Orthorhombic EuHfSi2 from first principles

This crystal was built from CaHfSi2 (Amm2; itself made from YbSi by substitution) by replacing Ca by Eu.

VASP relaxed the cell in LDA, with PBE PAW potentials (Si, Eu, Hf_pv), a 500 eV cutoff, Gaussian smearing of 0.1 eV. That geometry also served for all-electron PBE (FLEUR). A copy was also relaxed with the machine-learned potential SevenNet-l3i5.

Computing times, on virtual CPUs of a shared server
Method | k-points | One run
LDA (VASP) | 10×10×10 | not given
PBE (FLEUR) | 10×10×10 | 21 min on 2 CPUs
SevenNet-l3i5 | n/a | under 1 s on 1 CPU
One run is the wall time to compute the 4-atom cell from scratch, at fixed geometry with those k-points, plus any analysis of its bands, orbitals and charges, which differs between methods.

The density of states is a broadened average over interpolated bands, and can be 20% or more from the value at the Fermi level itself. LDA: Without U the 4f levels lie too near the Fermi level. PBE: The open 4f shell is treated as ordinary bands, which puts it at or too near the Fermi level, so gaps aren't realistic. The Fermi velocity is from interpolated bands, which at times puts it 10 to 20% too low. Bulk EuHfSi2 was computed with parallel spins. At its relaxed geometry under LDA, the lower of two antiparallel starts ends about 15 meV per magnetic atom lower, so the moment, gap and stability given are not the ground state's.

The crystal is orthorhombic (Amm2). Its primitive cell in extended XYZ format, in Å:
4
Lattice="3.7152 0 0 0 2.0127 5.1009 0 -2.0127 5.1009" pbc="T T T"
Si 1.858 0 5.845
Si 0 0 4.276
Eu 0 0 1.471
Hf 1.858 0 8.812

Property | LDA | SevenNet-l3i5 | PBE
Formation energy (eV/atom) | −0.649 | −0.500 | n/a
Spin moment per atom (μB) | 1.71 | n/a | 1.72
Volume per atom (Å³) | 19.07 | 20.67 | n/a
Bulk modulus (GPa) | n/a | 71 | n/a
Density of states at E_F (states/eV per atom) | 0.96 | n/a | 0.85
Mean Fermi velocity (10⁵ m/s) | 2.4 | n/a | 2.7

It has no band gap in LDA, and the states at the Fermi level are mainly Eu f.

At 0 K, SevenNet-l3i5 finds no imaginary vibration in a supercell of 64 atoms.